Relaxed structures: Cd5Zn2SSe6

One point defect at a time was put into Cd5Zn2SSe6: Cd-on-Zn antisite (site 2 of 2); Cd vacancy (site 5 of 5). The perfect cell has 42 atoms. Its lattice was held, and the atoms relaxed.

Cd5Zn2SSe6 (R3m), relaxed in r2SCAN:
{"group": "R3m", "cell": {"a": 4.207, "c": 72.748}, "sites": [["Cd", "3a", 0, 0, 0.1437], ["Cd", "3a", 0, 0, 0.4309], ["Cd", "3a", 0, 0, 0.5705], ["Cd", "3a", 0, 0, 0.7141], ["Cd", "3a", 0, 0, 0.9974], ["S", "3a", 0, 0, 0.1089], ["Se", "3a", 0, 0, 0.2508], ["Se", "3a", 0, 0, 0.3945], ["Se", "3a", 0, 0, 0.5341], ["Se", "3a", 0, 0, 0.6779], ["Se", "3a", 0, 0, 0.824], ["Se", "3a", 0, 0, 0.961], ["Zn", "3a", 0, 0, 0.2845], ["Zn", "3a", 0, 0, 0.8576]]}

A neutral Cd-on-Zn antisite (site 2 of 2) in Cd5Zn2SSe6 (R3m), 42-atom cell, relaxed in r2SCAN:
42
Lattice="0 -7.2859 0 -6.3098 3.6429 0 2.1033 -1.2143 -24.2492" pbc="T T T"
Cd -0.025 -4.871 -24.111
Cd -4.207 -4.829 -24.111
Cd -2.079 -1.228 -24.111
Se -0.122 -4.927 -21.472
Se -4.206 -4.717 -21.472
Se -1.982 -1.285 -21.471
Zn -2.103 -3.643 -20.694
Cd -4.206 0 -20.713
Zn 0 0 -20.694
Se -2.103 -3.643 -18.244
Se 0 0 -18.244
Se -4.206 0 -18.086
Cd -2.073 -6.054 -17.211
Cd -4.206 -2.463 -17.211
Cd -0.03 -2.411 -17.212
Se -2.096 -6.067 -14.567
Se -4.206 -2.437 -14.567
Se -0.007 -2.424 -14.568
Zn 0.003 -4.856 -13.863
Zn -2.106 -1.213 -13.863
Zn -4.207 2.425 -13.863
Se 0.003 -4.854 -11.42
Se -2.105 -1.213 -11.42
Se -4.208 2.425 -11.42
Cd 0 -7.284 -10.449
Cd -2.105 -3.644 -10.449
Cd -4.205 -0.001 -10.439
S 0 -7.284 -7.917
S -2.105 -3.644 -7.917
S -4.205 -0.001 -7.91
Cd -2.102 -6.071 -7.104
Cd -4.207 -2.43 -7.104
Cd -0.001 -2.428 -7.118
Se -4.207 -2.429 -4.462
Se 0 -2.428 -4.478
Se -2.103 1.215 -4.462
Cd 0 -4.851 -3.484
Cd -2.099 -1.217 -3.484
Cd -4.211 2.426 -3.484
Se 0 -4.833 -0.85
Se -2.083 -1.226 -0.85
Se -4.227 2.417 -0.85

A neutral Cd-on-Zn antisite (site 2 of 2) in Cd5Zn2SSe6 (R3m), 42-atom cell, relaxed in PBEsol:
42
Lattice="0 -7.231 0 -6.2622 3.6155 0 2.0874 -1.2052 -24.0403" pbc="T T T"
Cd -4.175 -4.793 -23.908
Cd -0.024 -4.835 -23.908
Cd -2.063 -1.219 -23.908
Se -0.116 -4.888 -21.29
Se -4.175 -4.686 -21.29
Se -1.971 -1.272 -21.29
Zn -2.087 -3.616 -20.521
Cd -4.175 0 -20.538
Zn 0 0 -20.521
Se -2.087 -3.616 -18.084
Se 0 0 -18.084
Se -4.175 0 -17.932
Cd -2.059 -6.009 -17.062
Cd -4.175 -2.444 -17.062
Cd -0.029 -2.394 -17.063
Se -2.08 -6.022 -14.44
Se -4.175 -2.419 -14.44
Se -0.007 -2.406 -14.44
Zn 0.003 -4.819 -13.746
Zn -2.09 -1.203 -13.746
Zn -4.175 2.407 -13.746
Se 0.003 -4.818 -11.315
Se -2.089 -1.204 -11.315
Se -4.176 2.407 -11.315
Cd 0 -7.229 -10.352
Cd -2.089 -3.616 -10.352
Cd -4.173 -0.001 -10.341
S 0 -7.229 -7.843
S -2.09 -3.617 -7.843
S -4.173 -0.001 -7.835
Cd -0.002 -2.409 -7.06
Cd -2.086 -6.025 -7.046
Cd -4.175 -2.412 -7.046
Se -4.175 -2.411 -4.424
Se -0.001 -2.41 -4.441
Se -2.087 1.206 -4.424
Cd 0 -4.815 -3.456
Cd -2.083 -1.208 -3.456
Cd -4.18 2.407 -3.456
Se 0 -4.797 -0.845
Se -2.067 -1.217 -0.845
Se -4.195 2.398 -0.845

A neutral Cd vacancy (site 5 of 5) in Cd5Zn2SSe6 (R3m), 42-atom cell, relaxed in r2SCAN:
41
Lattice="0 -7.2859 0 -6.3098 3.6429 0 2.1033 -1.2143 -24.2492" pbc="T T T"
Cd -4.201 -4.853 -23.985
Cd -0.001 -4.864 -23.985
Cd -2.111 -1.21 -23.985
Se -0.002 -4.87 -21.337
Se -4.197 -4.849 -21.337
Se -2.117 -1.206 -21.337
Zn -2.097 -3.637 -20.543
Zn -4.217 0.006 -20.544
Zn -0.002 -0.008 -20.543
Se -1.912 -3.531 -18.128
Se -0.001 -0.222 -18.128
Se -4.399 0.111 -18.128
Cd -4.207 -2.429 -17.39
Cd -2.103 1.215 -17.39
Se -4.205 -2.429 -14.677
Se 0.001 -2.429 -14.729
Se -2.102 1.214 -14.677
Zn 0.001 -4.811 -14.015
Zn -2.062 -1.238 -14.016
Zn -4.246 2.404 -14.015
Se 0.001 -4.858 -11.516
Se -2.102 -1.215 -11.516
Se -4.205 2.428 -11.516
Cd -2.098 -3.642 -10.517
Cd -4.209 0.001 -10.517
Cd 0.002 -0.005 -10.517
S 0.002 -7.285 -7.958
S -2.103 -3.645 -7.958
S -4.205 -0.001 -7.959
Cd -4.204 -2.429 -7.115
Cd 0 -2.429 -7.118
Cd -2.102 1.212 -7.115
Se -4.203 -2.426 -4.45
Se -0.003 -2.427 -4.453
Se -2.104 1.211 -4.45
Cd 0 -4.857 -3.431
Cd -2.103 -1.215 -3.413
Cd -4.207 2.429 -3.431
Se -0.001 -4.857 -0.782
Se -2.104 -1.214 -0.763
Se -4.208 2.429 -0.782

A neutral Cd vacancy (site 5 of 5) in Cd5Zn2SSe6 (R3m), 42-atom cell, relaxed in PBEsol:
41
Lattice="0 -7.231 0 -6.2622 3.6155 0 2.0874 -1.2052 -24.0403" pbc="T T T"
Cd -4.168 -4.817 -23.77
Cd 0 -4.829 -23.77
Cd -2.094 -1.201 -23.77
Se -4.163 -4.813 -21.143
Se -0.001 -4.834 -21.143
Se -2.1 -1.198 -21.143
Zn -2.082 -3.612 -20.354
Zn -4.182 0.004 -20.355
Zn -0.001 -0.007 -20.354
Se -1.865 -3.487 -17.949
Se 0 -0.257 -17.949
Se -4.396 0.128 -17.949
Cd -4.174 -2.411 -17.254
Cd -2.087 1.205 -17.254
Se 0 -2.411 -14.669
Se -4.175 -2.411 -14.558
Se -2.087 1.205 -14.558
Zn 0 -4.763 -13.911
Zn -2.037 -1.234 -13.912
Zn -4.225 2.381 -13.911
Se 0 -4.819 -11.423
Se -2.086 -1.206 -11.423
Se -4.177 2.409 -11.423
Cd -2.086 -3.615 -10.426
Cd -4.177 0.001 -10.426
Cd 0 -0.002 -10.426
S 0.001 -7.229 -7.889
S -2.088 -3.617 -7.889
S -4.174 0 -7.889
Cd -4.174 -2.41 -7.058
Cd -0.001 -2.41 -7.062
Cd -2.087 1.204 -7.058
Se -4.172 -2.408 -4.411
Se -0.003 -2.408 -4.414
Se -2.088 1.201 -4.411
Cd 0 -4.82 -3.398
Cd -2.087 -1.205 -3.379
Cd -4.176 2.41 -3.398
Se 0 -4.821 -0.77
Se -2.087 -1.205 -0.751
Se -4.175 2.41 -0.77
